AlTaSe3S (C2/m)

This crystal was built from AlTaS4 (P2/m) by replacing 75% of the S by Se in an ordered pattern.

Method
r2SCAN+D3(BJ): meta-GGA DFT (VASP), gave the structure
HSE06+D3(BJ): hybrid DFT (VASP), at the r2SCAN+D3(BJ) geometry
rev-vdW-DF2: plane-wave DFT (VASP), relaxed for itself

Computing times, on virtual CPUs of a shared Intel Xeon server
Method | k-points | One run
r2SCAN+D3(BJ) (VASP) | 7×7×6 | not given
r2SCAN+D3(BJ) (GPAW) | 7×7×6 | 7.9 min on 8 CPUs
rev-vdW-DF2 (VASP) | 7×7×6 | not given
HSE06+D3(BJ) (VASP) | 6×6×6 | not given
One run is the wall time to compute the 12-atom cell from scratch, at fixed geometry with those k-points, plus any analysis of its bands, orbitals and charges, which differs between methods. HSE06+D3(BJ) (VASP) takes its exact exchange from every second k-point along each axis.

A machine-learned potential finds that this structure, once disturbed, distorts and gains at least 9 meV per atom. The formation energy's elemental references include the S8 molecule. HSE06+D3(BJ) tends to make a metal's bands too wide and its moments too large, so a GGA is often nearer to measurement. The density of states is a broadened average over interpolated bands, and can be 20% or more from the value at the Fermi level itself.

Structure
The crystal is monoclinic, C2/m (No. 12), with a = 12.478 Å, b = 7.006 Å, c = 7.440 Å, β = 124.1°. Its sites are Al 4e (1/4, 1/4, 0); Se 8j (0.0062, 0.251, 0.258), 4i (0.7499, 0, 0.239); S 4i (0.2375, 0, 0.206); Ta 2b (0, 1/2, 0), 2a (0, 0, 0).

Properties
Formation energy (eV/atom): r2SCAN+D3(BJ) gives −0.921, rev-vdW-DF2 gives −0.809
Volume per atom (Å³): r2SCAN+D3(BJ) gives 22.45, rev-vdW-DF2 gives 22.47
Density of states within 0.4 eV of E_F (states/eV per atom): r2SCAN+D3(BJ) gives 0.15, HSE06+D3(BJ) gives 0.09, rev-vdW-DF2 gives 0.21

It has no band gap in r2SCAN+D3(BJ), and the states at the Fermi level are mainly Se p and Ta d. It has none in HSE06+D3(BJ) either.